Relaxed structures: ScCuGa2

In ScCuGa2, one Sc atom in 8 was replaced by Nb, Lu or Hf. All runs used one cell of 32 atoms, in which the atoms and the lattice relaxed.

ScCuGa2 (P4/mmm), relaxed in r2SCAN:
{"group": "P4/mmm", "cell": {"a": 3.994, "c": 3.982}, "sites": [["Cu", "1c", 0.5, 0.5, 0], ["Ga", "2e", 0, 0.5, 0.5], ["Sc", "1a", 0, 0, 0]]}

ScCuGa2 (P4/mmm), relaxed in PBEsol:
{"group": "P4/mmm", "cell": {"a": 3.97, "c": 3.946}, "sites": [["Cu", "1c", 0.5, 0.5, 0], ["Ga", "2e", 0, 0.5, 0.5], ["Sc", "1a", 0, 0, 0]]}

ScCuGa2 (P4/mmm), relaxed in r2SCAN+SOC:
{"group": "P4/mmm", "cell": {"a": 3.993, "c": 3.982}, "sites": [["Cu", "1c", 0.5, 0.5, 0], ["Ga", "2e", 0, 0.5, 0.5], ["Sc", "1a", 0, 0, 0]]}

ScCuGa2 (P4/mmm), relaxed in HSE06:
{"group": "P4/mmm", "cell": {"a": 4.03, "c": 4.005}, "sites": [["Cu", "1c", 0.5, 0.5, 0], ["Ga", "2e", 0, 0.5, 0.5], ["Sc", "1a", 0, 0, 0]]}

Nb substituting for Sc in ScCuGa2 (P4/mmm), 1 in 8, relaxed in r2SCAN:
{"group": "I4/mmm", "cell": {"a": 7.972, "c": 15.792}, "sites": [["Cu", "8f", 0.25, 0.25, 0.25], ["Cu", "8h", 0.2482, 0.2482, 0], ["Ga", "16n", 0, 0.2487, 0.1234], ["Ga", "16n", 0, 0.2499, 0.3758], ["Nb", "2a", 0, 0, 0], ["Sc", "2b", 0, 0, 0.5], ["Sc", "4c", 0, 0.5, 0], ["Sc", "4d", 0, 0.5, 0.25], ["Sc", "4e", 0, 0, 0.2503]]}

Nb substituting for Sc in ScCuGa2 (P4/mmm), 1 in 8, relaxed in PBEsol:
{"group": "I4/mmm", "cell": {"a": 7.927, "c": 15.654}, "sites": [["Cu", "8f", 0.25, 0.25, 0.25], ["Cu", "8h", 0.2483, 0.2483, 0], ["Ga", "16n", 0, 0.249, 0.1236], ["Ga", "16n", 0, 0.2499, 0.3758], ["Nb", "2a", 0, 0, 0], ["Sc", "2b", 0, 0, 0.5], ["Sc", "4c", 0, 0.5, 0], ["Sc", "4d", 0, 0.5, 0.25], ["Sc", "4e", 0, 0, 0.2502]]}

Nb substituting for Sc in ScCuGa2 (P4/mmm), 1 in 8, relaxed in r2SCAN+SOC:
{"group": "I4/mmm", "cell": {"a": 7.972, "c": 15.792}, "sites": [["Cu", "8f", 0.25, 0.25, 0.25], ["Cu", "8h", 0.2482, 0.2482, 0], ["Ga", "16n", 0, 0.2487, 0.1234], ["Ga", "16n", 0, 0.2499, 0.3758], ["Nb", "2a", 0, 0, 0], ["Sc", "2b", 0, 0, 0.5], ["Sc", "4c", 0, 0.5, 0], ["Sc", "4d", 0, 0.5, 0.25], ["Sc", "4e", 0, 0, 0.2503]]}

Nb substituting for Sc in ScCuGa2 (P4/mmm), 1 in 8, relaxed in HSE06:
{"group": "I4/mmm", "cell": {"a": 8.044, "c": 15.842}, "sites": [["Cu", "8f", 0.25, 0.25, 0.25], ["Cu", "8h", 0.2486, 0.2486, 0], ["Ga", "16n", 0, 0.248, 0.1229], ["Ga", "16n", 0, 0.2501, 0.3761], ["Nb", "2a", 0, 0, 0], ["Sc", "2b", 0, 0, 0.5], ["Sc", "4c", 0, 0.5, 0], ["Sc", "4d", 0, 0.5, 0.25], ["Sc", "4e", 0, 0, 0.2508]]}

Lu substituting for Sc in ScCuGa2 (P4/mmm), 1 in 8, relaxed in r2SCAN:
{"group": "I4/mmm", "cell": {"a": 8.007, "c": 15.999}, "sites": [["Cu", "8f", 0.25, 0.25, 0.25], ["Cu", "8h", 0.2469, 0.2469, 0.5], ["Ga", "16n", 0, 0.2498, 0.3747], ["Ga", "16n", 0, 0.2524, 0.1267], ["Lu", "2a", 0, 0, 0], ["Sc", "2b", 0, 0, 0.5], ["Sc", "4c", 0, 0.5, 0], ["Sc", "4d", 0, 0.5, 0.25], ["Sc", "4e", 0, 0, 0.2498]]}

Lu substituting for Sc in ScCuGa2 (P4/mmm), 1 in 8, relaxed in PBEsol:
{"group": "I4/mmm", "cell": {"a": 7.959, "c": 15.857}, "sites": [["Cu", "8f", 0.25, 0.25, 0.25], ["Cu", "8h", 0.247, 0.247, 0.5], ["Ga", "16n", 0, 0.2498, 0.3747], ["Ga", "16n", 0, 0.2523, 0.1267], ["Lu", "2a", 0, 0, 0], ["Sc", "2b", 0, 0, 0.5], ["Sc", "4c", 0, 0.5, 0], ["Sc", "4d", 0, 0.5, 0.25], ["Sc", "4e", 0, 0, 0.2499]]}

Lu substituting for Sc in ScCuGa2 (P4/mmm), 1 in 8, relaxed in r2SCAN+SOC:
{"group": "I4/mmm", "cell": {"a": 8.006, "c": 15.996}, "sites": [["Cu", "8f", 0.25, 0.25, 0.25], ["Cu", "8h", 0.247, 0.247, 0.5], ["Ga", "16n", 0, 0.2498, 0.3747], ["Ga", "16n", 0, 0.2523, 0.1266], ["Lu", "2a", 0, 0, 0], ["Sc", "2b", 0, 0, 0.5], ["Sc", "4c", 0, 0.5, 0], ["Sc", "4d", 0, 0.5, 0.25], ["Sc", "4e", 0, 0, 0.2499]]}

Lu substituting for Sc in ScCuGa2 (P4/mmm), 1 in 8, relaxed in HSE06:
{"group": "I4/mmm", "cell": {"a": 8.084, "c": 16.106}, "sites": [["Cu", "8f", 0.25, 0.25, 0.25], ["Cu", "8h", 0.2463, 0.2463, 0.5], ["Ga", "16n", 0, 0.2498, 0.3746], ["Ga", "16n", 0, 0.2527, 0.1269], ["Lu", "2a", 0, 0, 0], ["Sc", "2b", 0, 0, 0.5], ["Sc", "4c", 0, 0.5, 0], ["Sc", "4d", 0, 0.5, 0.25], ["Sc", "4e", 0, 0, 0.2498]]}

Hf substituting for Sc in ScCuGa2 (P4/mmm), 1 in 8, relaxed in r2SCAN:
{"group": "I4/mmm", "cell": {"a": 7.987, "c": 15.888}, "sites": [["Cu", "8f", 0.25, 0.25, 0.25], ["Cu", "8h", 0.2494, 0.2494, 0], ["Ga", "16n", 0, 0.2499, 0.3753], ["Ga", "16n", 0, 0.2505, 0.125], ["Hf", "2a", 0, 0, 0], ["Sc", "2b", 0, 0, 0.5], ["Sc", "4c", 0, 0.5, 0], ["Sc", "4d", 0, 0.5, 0.25], ["Sc", "4e", 0, 0, 0.2501]]}

Hf substituting for Sc in ScCuGa2 (P4/mmm), 1 in 8, relaxed in PBEsol:
{"group": "I4/mmm", "cell": {"a": 7.94, "c": 15.751}, "sites": [["Cu", "8f", 0.25, 0.25, 0.25], ["Cu", "8h", 0.2495, 0.2495, 0], ["Ga", "16n", 0, 0.2498, 0.3753], ["Ga", "16n", 0, 0.2506, 0.1251], ["Hf", "2a", 0, 0, 0], ["Sc", "2b", 0, 0, 0.5], ["Sc", "4c", 0, 0.5, 0], ["Sc", "4d", 0, 0.5, 0.25], ["Sc", "4e", 0, 0, 0.2501]]}

Hf substituting for Sc in ScCuGa2 (P4/mmm), 1 in 8, relaxed in r2SCAN+SOC:
{"group": "I4/mmm", "cell": {"a": 7.986, "c": 15.886}, "sites": [["Cu", "8f", 0.25, 0.25, 0.25], ["Cu", "8h", 0.2493, 0.2493, 0], ["Ga", "16n", 0, 0.2499, 0.3753], ["Ga", "16n", 0, 0.2504, 0.125], ["Hf", "2a", 0, 0, 0], ["Sc", "2b", 0, 0, 0.5], ["Sc", "4c", 0, 0.5, 0], ["Sc", "4d", 0, 0.5, 0.25], ["Sc", "4e", 0, 0, 0.2502]]}

Hf substituting for Sc in ScCuGa2 (P4/mmm), 1 in 8, relaxed in HSE06:
{"group": "I4/mmm", "cell": {"a": 8.063, "c": 15.958}, "sites": [["Cu", "8f", 0.25, 0.25, 0.25], ["Cu", "8h", 0.2498, 0.2498, 0], ["Ga", "16n", 0, 0.2499, 0.3754], ["Ga", "16n", 0, 0.2502, 0.1248], ["Hf", "2a", 0, 0, 0], ["Sc", "2b", 0, 0, 0.5], ["Sc", "4c", 0, 0.5, 0], ["Sc", "4d", 0, 0.5, 0.25], ["Sc", "4e", 0, 0, 0.2505]]}
